Monoclinic In4BrSe2S from first principles

In4BrSe2S was modelled from In4TeSe2S (Cm; itself made from InTe by substitution) by replacing Te by Br.

How was it computed?
The geometry is from PBE (GPAW, 550 eV cutoff) under symmetry constraints. Values from the machine-learned potential MACE-MPA-0 follow a separate relaxation.

Computing times, on virtual CPUs of a shared server
Method | k-points | One run
PBE (GPAW) | 7×7×6 | 2.8 min on 8 CPUs
MACE-MPA-0 | n/a | under 1 s on 1 CPU
One run is the wall time to compute the 8-atom cell from scratch, at fixed geometry with those k-points, plus any analysis of its bands, orbitals and charges, which differs between methods.

A machine-learned potential finds that this structure, once disturbed, distorts and gains at least 62 meV per atom. The density of states is a broadened average over interpolated bands, and can be 20% or more from the value at the Fermi level itself. The formation energy's elemental references include the Br2 molecule and the S8 molecule.

Where are the atoms?
data_In4BrSe2S
_symmetry_space_group_name_H-M 'Cm'
_symmetry_Int_Tables_number 8
_cell_length_a 11.571
_cell_length_b 6.96
_cell_length_c 8.263
_cell_angle_alpha 90
_cell_angle_beta 134.08
_cell_angle_gamma 90
loop_
_atom_site_label
_atom_site_fract_x
_atom_site_fract_y
_atom_site_fract_z
S1 0.8438 0 0.1716
Se1 0.1727 0 0.8469
Se2 0.677 0 0.4976
In1 0.4823 0.251 0.9986
In2 0.0099 0.2376 0.495
Br1 0.3222 0 0.4967

What does the calculation predict?
Property | PBE | MACE-MPA-0
Formation energy (eV/atom) | −0.386 | −0.452
Volume per atom (Å³) | 29.88 | 30.77
Density of states at E_F (states/eV per atom) | 0.50 | n/a

It has no band gap in PBE.

What is known of its stability?
At 0 K, MACE-MPA-0 finds a vibration that is very soft or unstable.